Relaxed structures: Ta3Al

Films of Ta3Al with (001) faces were cut to different thicknesses. Each has the bulk's composition, and bare surfaces. Indices refer to the conventional cell of the ordered crystal (Cmcm). The in-plane lattice was held at the bulk's, and all atoms relaxed.

Ta3Al (Cmcm), relaxed in r2SCAN+SOC:
{"group": "Cmcm", "cell": {"a": 6.212, "b": 9.556, "c": 4.668}, "sites": [["Al", "4c", 0, 0.3419, 0.25], ["Ta", "4c", 0, 0.1338, 0.75], ["Ta", "8g", 0.2384, 0.3928, 0.75]]}

The (001) surface of Ta3Al (Cmcm), 4.7 Å film, relaxed in r2SCAN:
8
Lattice="5.701 0.003 0 -2.3173 5.2088 0 0 0 15.3282" pbc="T T F"
Al 2.94 1.796 6.192
Ta -1.181 4.471 6.452
Ta 0.009 1.923 6.75
Ta 1.63 4.421 6.75
Ta 1.753 0.791 8.578
Ta 3.375 3.289 8.578
Ta 4.565 0.741 8.876
Al 0.444 3.416 9.136

The (001) surface of Ta3Al (Cmcm), 4.7 Å film, relaxed in PBEsol:
8
Lattice="5.6617 -0.0012 0 -2.3051 5.1712 0 0 0 15.3282" pbc="T T F"
Al 2.878 1.806 6.156
Ta -1.216 4.464 6.457
Ta -0.02 1.93 6.758
Ta 1.586 4.403 6.758
Ta 1.771 0.767 8.57
Ta 3.376 3.24 8.57
Ta 4.573 0.706 8.871
Al 0.479 3.364 9.172

The (001) surface of Ta3Al (Cmcm), 4.7 Å film, relaxed in r2SCAN+SOC:
8
Lattice="5.6989 0.0035 0 -2.316 5.2071 0 0 0 15.3282" pbc="T T F"
Al 2.925 1.805 6.195
Ta -1.194 4.478 6.453
Ta 0 1.924 6.743
Ta 1.625 4.428 6.743
Ta 1.757 0.783 8.585
Ta 3.383 3.287 8.585
Ta 4.576 0.732 8.875
Al 0.458 3.406 9.133

The (001) surface of Ta3Al (Cmcm), 7.0 Å film, relaxed in r2SCAN:
12
Lattice="5.701 0.003 0 -2.3173 5.2088 0 0 0 17.6563" pbc="T T F"
Al 2.908 1.817 6.256
Ta -1.171 4.465 6.55
Ta 0.032 1.874 6.618
Ta 1.685 4.42 6.618
Ta 4.611 0.711 8.828
Ta 1.702 0.833 8.828
Ta 3.315 3.318 8.828
Al 0.376 3.46 8.828
Ta 0.032 1.874 11.038
Ta 1.685 4.42 11.038
Ta -1.171 4.465 11.106
Al 2.908 1.817 11.4

The (001) surface of Ta3Al (Cmcm), 7.0 Å film, relaxed in PBEsol:
12
Lattice="5.6617 -0.0012 0 -2.3051 5.1712 0 0 0 17.6563" pbc="T T F"
Al 2.884 1.802 6.258
Ta 0.03 1.852 6.622
Ta -1.171 4.435 6.569
Ta 1.677 4.389 6.622
Ta 4.572 0.706 8.828
Ta 1.682 0.82 8.828
Ta 3.292 3.299 8.828
Al 0.385 3.425 8.828
Ta 0.03 1.852 11.034
Ta 1.677 4.389 11.034
Ta -1.171 4.435 11.088
Al 2.884 1.802 11.398

The (001) surface of Ta3Al (Cmcm), 7.0 Å film, relaxed in r2SCAN+SOC:
12
Lattice="5.6989 0.0035 0 -2.316 5.2071 0 0 0 17.6563" pbc="T T F"
Al 2.906 1.817 6.267
Ta -1.173 4.465 6.549
Ta 0.031 1.875 6.616
Ta 1.683 4.419 6.616
Ta 4.611 0.71 8.828
Ta 1.706 0.832 8.828
Ta 3.317 3.313 8.828
Al 0.378 3.458 8.828
Ta 0.031 1.875 11.041
Ta 1.683 4.419 11.041
Ta -1.173 4.465 11.107
Al 2.906 1.817 11.389

The (001) surface of Ta3Al (Cmcm), 9.3 Å film, relaxed in r2SCAN:
16
Lattice="5.701 0.003 0 -2.3173 5.2088 0 0 0 19.9845" pbc="T T F"
Al 2.893 1.826 6.174
Ta -1.221 4.497 6.513
Ta -0.001 1.914 6.666
Ta 1.635 4.434 6.666
Ta 1.739 0.826 8.704
Ta 3.337 3.287 8.704
Ta 4.62 0.705 8.88
Al 0.413 3.436 8.929
Al 2.97 1.776 11.056
Ta -1.236 4.507 11.104
Ta 0.047 1.925 11.28
Ta 1.645 4.386 11.28
Ta 1.749 0.778 13.318
Ta 3.384 3.298 13.318
Ta 4.604 0.715 13.472
Al 0.49 3.386 13.81

The (001) surface of Ta3Al (Cmcm), 9.3 Å film, relaxed in PBEsol:
16
Lattice="5.6617 -0.0012 0 -2.3051 5.1712 0 0 0 19.9845" pbc="T T F"
Al 2.85 1.824 6.169
Ta -1.238 4.479 6.526
Ta -0.022 1.914 6.682
Ta 1.599 4.411 6.682
Ta 1.718 0.823 8.704
Ta 3.304 3.266 8.704
Ta 4.583 0.699 8.887
Al 0.409 3.409 8.942
Al 2.947 1.761 11.043
Ta -1.227 4.471 11.097
Ta 0.052 1.904 11.281
Ta 1.639 4.347 11.281
Ta 1.757 0.759 13.302
Ta 3.379 3.256 13.302
Ta 4.595 0.691 13.459
Al 0.506 3.346 13.815

The (001) surface of Ta3Al (Cmcm), 9.3 Å film, relaxed in r2SCAN+SOC:
16
Lattice="5.6989 0.0035 0 -2.316 5.2071 0 0 0 19.9845" pbc="T T F"
Al 2.892 1.826 6.183
Ta -1.219 4.495 6.511
Ta -0.001 1.912 6.663
Ta 1.636 4.433 6.663
Ta 1.739 0.825 8.708
Ta 3.337 3.287 8.708
Ta 4.619 0.705 8.881
Al 0.415 3.434 8.926
Al 2.968 1.776 11.058
Ta -1.236 4.506 11.103
Ta 0.046 1.924 11.277
Ta 1.644 4.386 11.277
Ta 1.747 0.777 13.321
Ta 3.384 3.298 13.321
Ta 4.602 0.716 13.473
Al 0.491 3.385 13.801
